Relaxed structures: TiGeSi2N4O2

A uniaxial stress strained TiGeSi2N4O2 along [010]. Positive strain is tensile. Indices refer to the conventional cell of the ordered crystal (P1). The atoms and the rest of the lattice relaxed, so that the only stress is the imposed one.

TiGeSi2N4O2 (P1), relaxed in PBEsol (GPAW):
10
Lattice="-5.4907 -0.0011 -0.0002 -2.5314 0.0248 4.8916 0.0794 5.0684 0.0258" pbc="T T T"
Ge -1.867 3.128 0.115
N -2.102 1.324 0.383
O -4.71 0.838 1.048
Ti -0.902 0.588 1.667
N -1.38 3.854 1.743
N -6.654 1.508 3.33
Si -7.049 3.185 3.344
O -3.078 3.521 3.862
N -5.878 4.042 4.337
Si -6.137 0.655 4.743

TiGeSi2N4O2 (P1), -1% uniaxial strain along [010], relaxed in PBEsol (GPAW):
10
Lattice="-5.4352 -0.002 0.01 -2.515 0.0289 4.9118 0.0793 5.0748 0.0303" pbc="T T T"
Ge -1.844 3.131 0.124
N -2.068 1.325 0.388
O -4.651 0.843 1.075
Ti -0.893 0.588 1.688
N -1.357 3.854 1.751
N -6.602 1.511 3.359
Si -6.987 3.19 3.362
O -3.074 3.535 3.857
N -5.836 4.052 4.37
Si -6.085 0.658 4.77

TiGeSi2N4O2 (P1), +1% uniaxial strain along [010], relaxed in PBEsol (GPAW):
10
Lattice="-5.5452 0.0003 -0.0066 -2.551 0.0237 4.8669 0.0788 5.0604 0.0239" pbc="T T T"
Ge -1.89 3.125 0.105
N -2.131 1.322 0.378
O -4.761 0.832 1.036
Ti -0.909 0.59 1.648
N -1.399 3.852 1.732
N -6.713 1.506 3.306
Si -7.116 3.182 3.325
O -3.093 3.511 3.852
N -5.928 4.034 4.308
Si -6.191 0.654 4.719

TiGeSi2N4O2 (P1), +2% uniaxial strain along [010], relaxed in PBEsol (GPAW):
10
Lattice="-5.6002 0.0015 -0.0123 -2.5714 0.0221 4.8415 0.0786 5.0515 0.0218" pbc="T T T"
Ge -1.912 3.122 0.094
N -2.159 1.319 0.372
O -4.81 0.827 1.025
Ti -0.915 0.59 1.629
N -1.418 3.849 1.72
N -6.773 1.503 3.281
Si -7.185 3.177 3.307
O -3.11 3.501 3.84
N -5.98 4.024 4.28
Si -6.246 0.653 4.695

TiGeSi2N4O2 (P1), +2% uniaxial strain along [010], other dimensions held, relaxed in PBEsol (GPAW):
10
Lattice="-5.6002 -0.001 0.0018 -2.5836 0.0262 4.8905 0.0808 5.0685 0.0271" pbc="T T T"
Ge -1.908 3.134 0.115
N -2.172 1.331 0.401
O -4.833 0.812 1.007
Ti -0.922 0.593 1.649
N -1.439 3.871 1.751
N -6.761 1.516 3.319
Si -7.186 3.19 3.357
O -3.103 3.495 3.917
N -5.976 4.048 4.323
Si -6.259 0.66 4.741
